Relaxed structures: Pd3CuZn2

One point defect at a time was put into Pd3CuZn2: Cu vacancy; Pd vacancy (next to 4 Cu, 6 Pd and 4 Zn); Zn-on-Pd antisite (next to 4 Cu, 6 Pd and 4 Zn). The perfect cell has 24 atoms. Its lattice was held, and the atoms relaxed.

Pd3CuZn2 (P4/mmm), relaxed in PBEsol (GPAW):
{"group": "P4/mmm", "cell": {"a": 3.025, "c": 8.829}, "sites": [["Cu", "1d", 0.5, 0.5, 0.5], ["Pd", "1a", 0, 0, 0], ["Pd", "2g", 0, 0, 0.3346], ["Zn", "2h", 0.5, 0.5, 0.1716]]}

A neutral Cu vacancy in Pd3CuZn2 (P4/mmm), 24-atom cell, relaxed in r2SCAN (VASP):
{"group": "I4/mmm", "cell": {"a": 6.088, "c": 17.759}, "sites": [["Cu", "2a", 0, 0, 0], ["Cu", "4c", 0, 0.5, 0], ["Pd", "8f", 0.25, 0.25, 0.25], ["Pd", "16m", 0.2444, 0.2444, 0.4192], ["Zn", "4e", 0, 0, 0.1597], ["Zn", "4e", 0, 0, 0.3352], ["Zn", "8g", 0, 0.5, 0.1626]]}

A neutral Cu vacancy in Pd3CuZn2 (P4/mmm), 24-atom cell, relaxed in PBEsol (GPAW):
{"group": "I4/mmm", "cell": {"a": 6.05, "c": 17.657}, "sites": [["Cu", "2a", 0, 0, 0], ["Cu", "4c", 0, 0.5, 0], ["Pd", "8f", 0.25, 0.25, 0.25], ["Pd", "16m", 0.2436, 0.2436, 0.4193], ["Zn", "4e", 0, 0, 0.1595], ["Zn", "4e", 0, 0, 0.335], ["Zn", "8g", 0, 0.5, 0.1628]]}

A neutral Pd vacancy (next to 4 Cu, 6 Pd and 4 Zn) in Pd3CuZn2 (P4/mmm), 24-atom cell, relaxed in r2SCAN (VASP):
{"group": "I4mm", "cell": {"a": 6.088, "c": 17.759}, "sites": [["Cu", "8c", 0.2364, 0.2364, 0.2465], ["Pd", "2a", 0, 0, 0.3362], ["Pd", "2a", 0, 0, 0.5021], ["Pd", "2a", 0, 0, 0.6681], ["Pd", "2a", 0, 0, 0.8277], ["Pd", "2a", 0, 0, 0.9996], ["Pd", "4b", 0, 0.5, 0.0017], ["Pd", "4b", 0, 0.5, 0.1674], ["Pd", "4b", 0, 0.5, 0.3309], ["Zn", "8c", 0.2415, 0.2415, 0.0892], ["Zn", "8c", 0.2475, 0.2475, 0.9139]]}

A neutral Pd vacancy (next to 4 Cu, 6 Pd and 4 Zn) in Pd3CuZn2 (P4/mmm), 24-atom cell, relaxed in PBEsol (GPAW):
{"group": "I4mm", "cell": {"a": 6.05, "c": 17.657}, "sites": [["Cu", "8c", 0.2353, 0.2353, 0.2463], ["Pd", "2a", 0, 0, 0.337], ["Pd", "2a", 0, 0, 0.5025], ["Pd", "2a", 0, 0, 0.6681], ["Pd", "2a", 0, 0, 0.8274], ["Pd", "2a", 0, 0, 0.9992], ["Pd", "4b", 0, 0.5, 0.0018], ["Pd", "4b", 0, 0.5, 0.1672], ["Pd", "4b", 0, 0.5, 0.3309], ["Zn", "8c", 0.241, 0.241, 0.0892], ["Zn", "8c", 0.2474, 0.2474, 0.9141]]}

A neutral Zn-on-Pd antisite (next to 4 Cu, 6 Pd and 4 Zn) in Pd3CuZn2 (P4/mmm), 24-atom cell, relaxed in r2SCAN (VASP):
{"group": "I4mm", "cell": {"a": 6.088, "c": 17.759}, "sites": [["Cu", "8c", 0.2485, 0.2485, 0.2489], ["Pd", "2a", 0, 0, 0.004], ["Pd", "2a", 0, 0, 0.3324], ["Pd", "2a", 0, 0, 0.4985], ["Pd", "2a", 0, 0, 0.6676], ["Pd", "2a", 0, 0, 0.8315], ["Pd", "4b", 0, 0.5, 0.1667], ["Pd", "4b", 0, 0.5, 0.3323], ["Pd", "4b", 0, 0.5, 0.4998], ["Zn", "2a", 0, 0, 0.1746], ["Zn", "8c", 0.2478, 0.2478, 0.5854], ["Zn", "8c", 0.2481, 0.2481, 0.9142]]}

A neutral Zn-on-Pd antisite (next to 4 Cu, 6 Pd and 4 Zn) in Pd3CuZn2 (P4/mmm), 24-atom cell, relaxed in PBEsol (GPAW):
{"group": "I4mm", "cell": {"a": 6.05, "c": 17.657}, "sites": [["Cu", "8c", 0.2481, 0.2481, 0.2489], ["Pd", "2a", 0, 0, 0.0037], ["Pd", "2a", 0, 0, 0.3329], ["Pd", "2a", 0, 0, 0.4986], ["Pd", "2a", 0, 0, 0.6676], ["Pd", "2a", 0, 0, 0.8314], ["Pd", "4b", 0, 0.5, 0.1667], ["Pd", "4b", 0, 0.5, 0.3323], ["Pd", "4b", 0, 0.5, 0.4999], ["Zn", "2a", 0, 0, 0.1739], ["Zn", "8c", 0.248, 0.248, 0.5854], ["Zn", "8c", 0.248, 0.248, 0.9143]]}
